Relaxed structures: In4Al2B2Sb3As5

Shear strain was applied to In4Al2B2Sb3As5 between [100] and [010]. The strain is the decrease of the right angle between them, in hundredths of a radian. Indices refer to the conventional cell of the ordered crystal (Amm2). Only the atoms relaxed in the strained cells.

In4Al2B2Sb3As5 (Amm2), +1.12% shear strain between [100] and [010], relaxed in r2SCAN (VASP):
{"group": "C2", "cell": {"a": 8.219, "b": 11.964, "c": 8.152, "beta": 90.64}, "sites": [["Al", "4c", 0.2384, 0.2487, 0.0003], ["As", "2a", 0, 0.1259, 0], ["As", "4c", 0.2491, 0.857, 0.2743], ["As", "4c", 0.2497, 0.3571, 0.2749], ["B", "4c", 0.2483, 0.7643, 0.4998], ["In", "4c", 0.0005, 0.9959, 0.741], ["In", "4c", 0.0007, 0.4909, 0.7278], ["Sb", "2a", 0, 0.6236, 0], ["Sb", "2b", 0, 0.1609, 0.5], ["Sb", "2b", 0, 0.6617, 0.5]]}

In4Al2B2Sb3As5 (Amm2), +1.12% shear strain between [100] and [010], relaxed in LDA (GPAW):
{"group": "C2", "cell": {"a": 8.097, "b": 11.777, "c": 8.036, "beta": 90.64}, "sites": [["Al", "4c", 0.2386, 0.2492, 0.0003], ["As", "2a", 0, 0.1239, 0], ["As", "4c", 0.2488, 0.8571, 0.2757], ["As", "4c", 0.2498, 0.3572, 0.2763], ["B", "4c", 0.2486, 0.7636, 0.4998], ["In", "4c", 0.0006, 0.996, 0.7393], ["In", "4c", 0.0008, 0.491, 0.7259], ["Sb", "2a", 0, 0.6225, 0], ["Sb", "2b", 0, 0.1621, 0.5], ["Sb", "2b", 0, 0.6634, 0.5]]}

In4Al2B2Sb3As5 (Amm2), +1.12% shear strain between [100] and [010], relaxed in PBEsol (CP2K):
{"group": "C2", "cell": {"a": 8.268, "b": 12.027, "c": 8.184, "beta": 90.64}, "sites": [["Al", "4c", 0.2385, 0.2486, 0.0003], ["As", "2a", 0, 0.1244, 0], ["As", "4c", 0.2486, 0.8571, 0.2755], ["As", "4c", 0.2497, 0.8572, 0.7238], ["B", "4c", 0.2484, 0.7643, 0.4997], ["In", "4c", 0.0006, 0.4902, 0.7256], ["In", "4c", 0.0006, 0.9962, 0.7393], ["Sb", "2a", 0, 0.6224, 0], ["Sb", "2b", 0, 0.1625, 0.5], ["Sb", "2b", 0, 0.6633, 0.5]]}

In4Al2B2Sb3As5 (Amm2), +2.25% shear strain between [100] and [010], relaxed in r2SCAN (VASP):
{"group": "C2", "cell": {"a": 8.219, "b": 11.964, "c": 8.153, "beta": 91.29}, "sites": [["Al", "4c", 0.2384, 0.2487, 0.0006], ["As", "2a", 0, 0.1259, 0], ["As", "4c", 0.2485, 0.8569, 0.274], ["As", "4c", 0.2491, 0.3572, 0.2752], ["B", "4c", 0.2483, 0.7643, 0.4996], ["In", "4c", 0.0011, 0.9959, 0.7411], ["In", "4c", 0.0014, 0.4909, 0.7278], ["Sb", "2a", 0, 0.6237, 0], ["Sb", "2b", 0, 0.1609, 0.5], ["Sb", "2b", 0, 0.6618, 0.5]]}

In4Al2B2Sb3As5 (Amm2), +2.25% shear strain between [100] and [010], relaxed in LDA (GPAW):
{"group": "C2", "cell": {"a": 8.097, "b": 11.777, "c": 8.036, "beta": 91.29}, "sites": [["Al", "4c", 0.2386, 0.2492, 0.0006], ["As", "2a", 0, 0.1239, 0], ["As", "4c", 0.2481, 0.857, 0.2754], ["As", "4c", 0.2492, 0.3573, 0.2767], ["B", "4c", 0.2486, 0.7636, 0.4995], ["In", "4c", 0.0013, 0.996, 0.7393], ["In", "4c", 0.0015, 0.491, 0.7259], ["Sb", "2a", 0, 0.6225, 0], ["Sb", "2b", 0, 0.1621, 0.5], ["Sb", "2b", 0, 0.6634, 0.5]]}

In4Al2B2Sb3As5 (Amm2), +2.25% shear strain between [100] and [010], relaxed in PBEsol (CP2K):
{"group": "C2", "cell": {"a": 8.268, "b": 12.027, "c": 8.184, "beta": 91.29}, "sites": [["Al", "4c", 0.2385, 0.2486, 0.0007], ["As", "2a", 0, 0.1244, 0], ["As", "4c", 0.248, 0.857, 0.2751], ["As", "4c", 0.2496, 0.3572, 0.2766], ["B", "4c", 0.2484, 0.7643, 0.4994], ["In", "4c", 0.0013, 0.4903, 0.7256], ["In", "4c", 0.0013, 0.9961, 0.7394], ["Sb", "2a", 0, 0.6225, 0], ["Sb", "2b", 0, 0.1625, 0.5], ["Sb", "2b", 0, 0.6634, 0.5]]}

In4Al2B2Sb3As5 (Amm2), +3.38% shear strain between [100] and [010], relaxed in r2SCAN (VASP):
{"group": "C2", "cell": {"a": 8.22, "b": 11.964, "c": 8.153, "beta": 91.94}, "sites": [["Al", "4c", 0.2385, 0.2487, 0.0009], ["As", "2a", 0, 0.126, 0], ["As", "4c", 0.2478, 0.8569, 0.2737], ["As", "4c", 0.2485, 0.3573, 0.2755], ["B", "4c", 0.2483, 0.7642, 0.4994], ["In", "4c", 0.0017, 0.996, 0.7411], ["In", "4c", 0.0021, 0.4908, 0.7278], ["Sb", "2a", 0, 0.6236, 0], ["Sb", "2b", 0, 0.1609, 0.5], ["Sb", "2b", 0, 0.6617, 0.5]]}

In4Al2B2Sb3As5 (Amm2), +3.38% shear strain between [100] and [010], relaxed in LDA (GPAW):
{"group": "C2", "cell": {"a": 8.098, "b": 11.777, "c": 8.037, "beta": 91.94}, "sites": [["Al", "4c", 0.2385, 0.2492, 0.0009], ["As", "2a", 0, 0.1238, 0], ["As", "4c", 0.2475, 0.8569, 0.2751], ["As", "4c", 0.2484, 0.3574, 0.2769], ["B", "4c", 0.2487, 0.7636, 0.4993], ["In", "4c", 0.002, 0.996, 0.7393], ["In", "4c", 0.0023, 0.491, 0.7259], ["Sb", "2a", 0, 0.6225, 0], ["Sb", "2b", 0, 0.1621, 0.5], ["Sb", "2b", 0, 0.6635, 0.5]]}

In4Al2B2Sb3As5 (Amm2), +3.38% shear strain between [100] and [010], relaxed in PBEsol (CP2K):
{"group": "C2", "cell": {"a": 8.269, "b": 12.027, "c": 8.185, "beta": 91.94}, "sites": [["Al", "4c", 0.2384, 0.2487, 0.001], ["As", "2a", 0, 0.1243, 0], ["As", "4c", 0.2474, 0.857, 0.2748], ["As", "4c", 0.2488, 0.3573, 0.2769], ["B", "4c", 0.2485, 0.7643, 0.4991], ["In", "4c", 0.0019, 0.996, 0.7394], ["In", "4c", 0.0019, 0.4904, 0.7256], ["Sb", "2a", 0, 0.6226, 0], ["Sb", "2b", 0, 0.1623, 0.5], ["Sb", "2b", 0, 0.6635, 0.5]]}
